Relaxed structures: K2CoV2O7

In K2CoV2O7, one O atom in 14 (next to 2 V) was replaced by N or F. All runs used one cell of 24 atoms, in which the atoms and the lattice relaxed.

K2CoV2O7 (P-421m), spin-polarized, relaxed in r2SCAN+rVV10:
{"group": "P-42_1m", "cell": {"a": 8.387, "c": 5.497}, "sites": [["Co", "2a", 0, 0, 0], ["K", "4e", 0.1594, 0.6594, 0.4909], ["O", "2c", 0, 0.5, 0.8446], ["O", "4e", 0.1459, 0.3541, 0.2511], ["O", "8f", 0.0891, 0.1773, 0.8282], ["V", "4e", 0.1432, 0.3568, 0.9515]]}

K2CoV2O7 (P-421m), spin-polarized, relaxed in HISS:
{"group": "P-42_1m", "cell": {"a": 8.45, "c": 5.605}, "sites": [["Co", "2a", 0, 0, 0], ["K", "4e", 0.1619, 0.6619, 0.4906], ["O", "2c", 0, 0.5, 0.8448], ["O", "4e", 0.1446, 0.3554, 0.2368], ["O", "8f", 0.0891, 0.1821, 0.8321], ["V", "4e", 0.1417, 0.3583, 0.9481]]}

N substituting for O (next to 2 V) in K2CoV2O7 (P-421m), 1 in 14, spin-polarized, relaxed in r2SCAN:
{"group": "Cmm2", "cell": {"a": 11.832, "b": 11.86, "c": 5.607}, "sites": [["Co", "4c", 0.25, 0.25, 0.0109], ["K", "4d", 0.1623, 0.5, 0.4895], ["K", "4e", 0, 0.1557, 0.5121], ["N", "2a", 0, 0, 0.1389], ["O", "2b", 0, 0.5, 0.8469], ["O", "4d", 0.1475, 0, 0.7461], ["O", "4e", 0, 0.3551, 0.2468], ["O", "8f", 0.1177, 0.2934, 0.8362], ["O", "8f", 0.2067, 0.1193, 0.1671], ["V", "4d", 0.1417, 0, 0.0408], ["V", "4e", 0, 0.3569, 0.9542]]}

N substituting for O (next to 2 V) in K2CoV2O7 (P-421m), 1 in 14, spin-polarized, relaxed in PBEsol:
{"group": "Cmm2", "cell": {"a": 11.778, "b": 11.807, "c": 5.598}, "sites": [["Co", "4c", 0.25, 0.25, 0.0095], ["K", "4d", 0.1629, 0.5, 0.4895], ["K", "4e", 0, 0.1558, 0.5116], ["N", "2a", 0, 0, 0.1399], ["O", "2b", 0, 0.5, 0.8457], ["O", "4d", 0.1471, 0, 0.7449], ["O", "4e", 0, 0.3557, 0.2484], ["O", "8f", 0.1185, 0.2924, 0.8371], ["O", "8f", 0.2075, 0.12, 0.167], ["V", "4d", 0.1422, 0, 0.0407], ["V", "4e", 0, 0.3567, 0.9548]]}

N substituting for O (next to 2 V) in K2CoV2O7 (P-421m), 1 in 14, spin-polarized, relaxed in r2SCAN+rVV10:
{"group": "Cmm2", "cell": {"a": 11.787, "b": 11.815, "c": 5.528}, "sites": [["Co", "4c", 0.25, 0.25, 0.0111], ["K", "4d", 0.1608, 0.5, 0.4895], ["K", "4e", 0, 0.1549, 0.5119], ["N", "2a", 0, 0, 0.1379], ["O", "2b", 0, 0.5, 0.8471], ["O", "4d", 0.1489, 0, 0.7422], ["O", "4e", 0, 0.354, 0.2507], ["O", "8f", 0.118, 0.2931, 0.8326], ["O", "8f", 0.207, 0.1195, 0.171], ["V", "4d", 0.1423, 0, 0.0411], ["V", "4e", 0, 0.3563, 0.9538]]}

N substituting for O (next to 2 V) in K2CoV2O7 (P-421m), 1 in 14, spin-polarized, relaxed in HISS:
{"group": "Cmm2", "cell": {"a": 11.83, "b": 11.875, "c": 5.645}, "sites": [["Co", "4c", 0.25, 0.25, 0.0121], ["K", "4d", 0.1646, 0.5, 0.4907], ["K", "4e", 0, 0.1569, 0.5133], ["N", "2a", 0, 0, 0.1419], ["O", "2b", 0, 0.5, 0.8471], ["O", "4d", 0.1457, 0, 0.7548], ["O", "4e", 0, 0.3561, 0.2373], ["O", "8f", 0.1164, 0.2954, 0.8382], ["O", "8f", 0.2045, 0.118, 0.1633], ["V", "4d", 0.1402, 0, 0.0423], ["V", "4e", 0, 0.3579, 0.9518]]}

N substituting for O (next to 2 V) in K2CoV2O7 (P-421m), 1 in 14, spin-polarized, relaxed in HSE06:
{"group": "Cmm2", "cell": {"a": 11.871, "b": 11.904, "c": 5.682}, "sites": [["Co", "4c", 0.25, 0.25, 0.0117], ["K", "4d", 0.1648, 0.5, 0.4905], ["K", "4e", 0, 0.1569, 0.5124], ["N", "2a", 0, 0, 0.141], ["O", "2b", 0, 0.5, 0.8469], ["O", "4d", 0.1458, 0, 0.7542], ["O", "4e", 0, 0.3561, 0.2383], ["O", "8f", 0.1167, 0.295, 0.8385], ["O", "8f", 0.205, 0.1184, 0.1637], ["V", "4d", 0.1405, 0, 0.0422], ["V", "4e", 0, 0.3578, 0.9524]]}

F substituting for O (next to 2 V) in K2CoV2O7 (P-421m), 1 in 14, spin-polarized, relaxed in r2SCAN:
{"group": "Cmm2", "cell": {"a": 11.916, "b": 11.983, "c": 5.604}, "sites": [["Co", "4c", 0.25, 0.25, 0.0048], ["F", "2a", 0, 0, 0.1545], ["K", "4d", 0.1595, 0.5, 0.4887], ["K", "4e", 0, 0.1644, 0.5103], ["O", "2b", 0, 0.5, 0.8467], ["O", "4d", 0.1422, 0, 0.7429], ["O", "4e", 0, 0.3555, 0.2481], ["O", "8f", 0.1161, 0.2945, 0.8353], ["O", "8f", 0.2077, 0.1172, 0.1715], ["V", "4d", 0.1507, 0, 0.0371], ["V", "4e", 0, 0.3579, 0.9538]]}

F substituting for O (next to 2 V) in K2CoV2O7 (P-421m), 1 in 14, spin-polarized, relaxed in PBEsol (doubtful):
{"group": "Cmm2", "cell": {"a": 11.904, "b": 12.063, "c": 5.543}, "sites": [["Co", "4c", 0.25, 0.25, 0.0097], ["F", "2a", 0, 0, 0.8336], ["K", "4d", 0.1691, 0, 0.4819], ["K", "4e", 0, 0.3424, 0.5122], ["O", "2b", 0, 0.5, 0.1522], ["O", "4d", 0.1411, 0.5, 0.7366], ["O", "4e", 0, 0.1416, 0.2632], ["O", "8f", 0.1174, 0.2084, 0.8467], ["O", "8f", 0.2069, 0.3855, 0.1545], ["V", "4d", 0.1414, 0.5, 0.0359], ["V", "4e", 0, 0.1485, 0.9653]]}

F substituting for O (next to 2 V) in K2CoV2O7 (P-421m), 1 in 14, spin-polarized, relaxed in r2SCAN+rVV10:
{"group": "Cmm2", "cell": {"a": 11.86, "b": 11.94, "c": 5.527}, "sites": [["Co", "4c", 0.25, 0.25, 0.005], ["F", "2a", 0, 0, 0.1567], ["K", "4d", 0.1587, 0.5, 0.4899], ["K", "4e", 0, 0.1631, 0.5088], ["O", "2b", 0, 0.5, 0.8462], ["O", "4d", 0.1421, 0, 0.7396], ["O", "4e", 0, 0.3547, 0.2513], ["O", "8f", 0.1165, 0.2943, 0.8314], ["O", "8f", 0.2078, 0.1175, 0.1751], ["V", "4d", 0.1509, 0, 0.0379], ["V", "4e", 0, 0.3575, 0.9529]]}
